Ca2La4Pd3Pt3 (I4/mmm)

Ca2La4Pd3Pt3 was derived from CaLa2Pd3 (P4/mmm) by replacing 50% of the Pd by Pt in an ordered pattern.

r2SCAN: meta-GGA DFT (our DFT code), gave the structure
HSE06: hybrid DFT (our DFT code), relaxed for itself
PBEsol: plane-wave DFT (our DFT code), relaxed for itself
PET-OMat-S: machine-learned potential, relaxed for itself

Computing times, on virtual CPUs of a shared Intel Xeon server
Method | k-points | One run
r2SCAN (our DFT code) | 6×6×6 | 4.3 min on 2 CPUs
PBEsol (our DFT code) | 6×6×6 | 4.3 min on 1 CPU
r2SCAN+SOC (our DFT code) | 6×6×6 | 4.2 min on 4 CPUs
mBEEF (VASP) | 6×6×6 | not given
HSE06 (our DFT code) | 6×6×6 | 2.4 min on 12 CPUs
HISS (our DFT code) | 6×6×6 | 3.5 min on 12 CPUs
PET-OMat-S | n/a | under 1 s on 1 CPU
One run is the wall time to compute the 12-atom cell from scratch, at fixed geometry with those k-points, plus any analysis of its bands, orbitals and charges, which differs between methods.

HSE06 tends to make a metal's bands too wide and its moments too large, so a GGA is often nearer to measurement. The density of states is a broadened average over interpolated bands, and can be 20% or more from the value at the Fermi level itself.

The crystal is tetragonal (I4/mmm). Its primitive cell in POSCAR format:
Ca2La4Pd3Pt3
1.0
-3.6183 3.6183 0
-3.6183 -3.6183 0
3.6183 0 10.7867
Ca Pd Pt La
2 3 3 4
Direct
0 0 0
0.5 0.5 0
0.25 0.75 0.5
0.5824 0.0824 0.1647
0.9176 0.4176 0.8353
0.75 0.25 0.5
0.0848 0.5848 0.1696
0.4152 0.9152 0.8304
0.1634 0.1634 0.3268
0.6634 0.6634 0.3268
0.3366 0.3366 0.6732
0.8366 0.8366 0.6732

Property | r2SCAN | HSE06 | PBEsol | PET-OMat-S
Formation energy (eV/atom) | −0.940 | −0.991 | −0.830 | −0.901
Volume per atom (Å³) | 23.54 | 23.83 | 22.72 | 23.96
Bulk modulus (GPa) | n/a | n/a | 75 | 64
Density of states within 0.4 eV of E_F (states/eV per atom) | 0.53 | 0.46 | 0.57 | n/a
Shear modulus (GPa) | n/a | n/a | 25 | 21
Debye temperature from elasticity (K) | n/a | n/a | 192 | 177

It has no band gap in r2SCAN. It has none in HSE06 or HISS either.

At 0 K, PBEsol finds a vibration that is very soft or unstable. Its r2SCAN energy of mixing from CaLa2Pd3 and CaLa2Pt3 in the P4/mmm structure is −11 meV/atom.